Tetragonal BaLaAgO4 from first principles

This crystal was derived from BaLaCuO4 (I4mm) by replacing Cu by Ag.

Method
Structure relaxed by r2SCAN in our DFT code. Relaxed separately: the hybrid HSE06 (our DFT code) and PBEsol (our DFT code).

Computing times, on virtual CPUs of a shared AMD EPYC server
Method | k-points | One run
r2SCAN (our DFT code) | 10×10×10 | 1.7 min on 1 CPU
PBEsol (our DFT code) | 10×10×10 | 70 s on 1 CPU
r2SCAN+D4 (our DFT code) | 10×10×10 | 49 s on 1 CPU
OFR2 (VASP) | 10×10×10 | not given
HSE06 (our DFT code) | 8×8×8 | 78 s on 6 CPUs
One run is the wall time to compute the 7-atom cell from scratch, at fixed geometry with those k-points, plus any analysis of its bands, orbitals and charges, which differs between methods.

A machine-learned potential finds that this structure, once disturbed, distorts and gains at least 24 meV per atom. HSE06 tends to make a metal's bands too wide and its moments too large, so a GGA is often nearer to measurement. The density of states is a broadened average over interpolated bands, and can be 20% or more from the value at the Fermi level itself.

Structure
data_BaLaAgO4
_symmetry_space_group_name_H-M 'I4mm'
_symmetry_Int_Tables_number 107
_cell_length_a 4.102
_cell_length_b 4.102
_cell_length_c 12.924
_cell_angle_alpha 90
_cell_angle_beta 90
_cell_angle_gamma 90
loop_
_atom_site_label
_atom_site_fract_x
_atom_site_fract_y
_atom_site_fract_z
O1 0 0 0.543
O2 0 0 0.1909
O3 0 0.5 0.3445
Ag1 0 0 0.3584
Ba1 0 0 0.0001
La1 0 0 0.7192

Properties
Formation energy (eV/atom): r2SCAN gives −2.166, HSE06 gives −1.870, PBEsol gives −2.035
Volume per atom (Å³): r2SCAN gives 15.53, HSE06 gives 15.42, PBEsol gives 15.16
Density of states at E_F (states/eV per atom): r2SCAN gives 0.25, HSE06 gives 0.23, PBEsol gives 0.24
Highest phonon at Γ (cm⁻¹): r2SCAN gives 651, HSE06 gives 679, PBEsol gives 651

It has no band gap in r2SCAN, and the states at the Fermi level are mainly O p and Ag d. It has none in HSE06 either. The hybrid HSE12s+SOC in our DFT code has no result, as it relaxes the parent to another structure. The hybrid HSE12s in the program VASP has no result, as it failed a test of convergence.

Stability
At 0 K, r2SCAN finds it unstable, with imaginary vibration at the zone centre (down to 39i cm⁻¹).